Relaxed structures: GaN

One point defect at a time was put into GaN: N vacancy; Ga vacancy; H interstitial. The perfect cell has 32 atoms. Its lattice was held, and the atoms relaxed.

A neutral N vacancy in GaN (F-43m), 32-atom cell, spin-polarized, relaxed in r2SCAN:
{"group": "I-43m", "cell": {"a": 8.995}, "sites": [["Ga", "8c", 0.122, 0.122, 0.878], ["Ga", "24g", 0.125, 0.125, 0.3749], ["N", "6b", 0, 0, 0.5], ["N", "24g", 0.0002, 0.2491, 0.2491]]}

A neutral Ga vacancy in GaN (F-43m), 32-atom cell, spin-polarized, relaxed in r2SCAN:
{"group": "I-43m", "cell": {"a": 8.995}, "sites": [["Ga", "6b", 0, 0, 0.5], ["Ga", "24g", 0.0031, 0.25, 0.75], ["N", "8c", 0.137, 0.137, 0.137], ["N", "24g", 0.1241, 0.375, 0.375]]}

A neutral H interstitial in GaN (F-43m), 32-atom cell, relaxed in r2SCAN:
{"group": "R3m", "cell": {"a": 12.721, "c": 7.79}, "sites": [["Ga", "3a", 0, 0, 0.4928], ["Ga", "9b", 0.0003, 0.5001, 0.5011], ["Ga", "9b", 0.0835, 0.167, 0.1673], ["Ga", "9b", 0.1801, 0.09, 0.8338], ["Ga", "18c", 0.0842, 0.4161, 0.1662], ["H", "3a", 0, 0, 0.9058], ["N", "3a", 0, 0, 0.773], ["N", "9b", 0.0006, 0.5003, 0.7502], ["N", "9b", 0.0831, 0.1662, 0.4194], ["N", "9b", 0.1671, 0.0835, 0.0831], ["N", "18c", 0.0005, 0.2521, 0.7486]]}
